Relaxed structures: TiPd4AlI2

Biaxial strain was applied to TiPd4AlI2 in the (001) plane. Positive strain is tensile. Indices refer to the conventional cell of the ordered crystal (Imm2). On the tetragonal axes of the simpler crystal in which Ti and Pd aren't told apart, (001) is of the type {001}. The atoms and the rest of the lattice relaxed, so that the only stress is the imposed one.

TiPd4AlI2 (Imm2), -1.2% biaxial strain in the (001) plane, relaxed in PBE+D3(BJ) (VASP):
{"group": "Imm2", "cell": {"a": 3.806, "b": 4.004, "c": 20.855}, "sites": [["Al", "2b", 0, 0.5, 0.4903], ["I", "2b", 0, 0.5, 0.1914], ["I", "2b", 0, 0.5, 0.8143], ["Pd", "2a", 0, 0, 0.0896], ["Pd", "2a", 0, 0, 0.4084], ["Pd", "2a", 0, 0, 0.9107], ["Pd", "2b", 0, 0.5, 0.0027], ["Ti", "2a", 0, 0, 0.5925]]}

TiPd4AlI2 (Imm2), +1.2% biaxial strain in the (001) plane, relaxed in PBE+D3(BJ) (VASP):
{"group": "Imm2", "cell": {"a": 3.898, "b": 4.102, "c": 20.159}, "sites": [["Al", "2b", 0, 0.5, 0.4901], ["I", "2b", 0, 0.5, 0.1905], ["I", "2b", 0, 0.5, 0.8142], ["Pd", "2a", 0, 0, 0.0913], ["Pd", "2a", 0, 0, 0.4093], ["Pd", "2a", 0, 0, 0.9108], ["Pd", "2b", 0, 0.5, 0.0037], ["Ti", "2a", 0, 0, 0.5901]]}

TiPd4AlI2 (Imm2), +2.4% biaxial strain in the (001) plane, relaxed in PBE+D3(BJ) (VASP):
{"group": "Imm2", "cell": {"a": 3.945, "b": 4.15, "c": 19.839}, "sites": [["Al", "2a", 0, 0, 0.4902], ["I", "2a", 0, 0, 0.1901], ["I", "2a", 0, 0, 0.8144], ["Pd", "2a", 0, 0, 0.004], ["Pd", "2b", 0, 0.5, 0.0916], ["Pd", "2b", 0, 0.5, 0.4097], ["Pd", "2b", 0, 0.5, 0.911], ["Ti", "2b", 0, 0.5, 0.5892]]}

TiPd4AlI2 (Imm2), +2.4% biaxial strain in the (001) plane, other dimensions held, relaxed in PBE+D3(BJ) (VASP):
{"group": "Imm2", "cell": {"a": 3.945, "b": 4.15, "c": 20.492}, "sites": [["Al", "2a", 0, 0, 0.4902], ["I", "2a", 0, 0, 0.1862], ["I", "2a", 0, 0, 0.8185], ["Pd", "2a", 0, 0, 0.0037], ["Pd", "2b", 0, 0.5, 0.0886], ["Pd", "2b", 0, 0.5, 0.412], ["Pd", "2b", 0, 0.5, 0.9134], ["Ti", "2b", 0, 0.5, 0.5874]]}
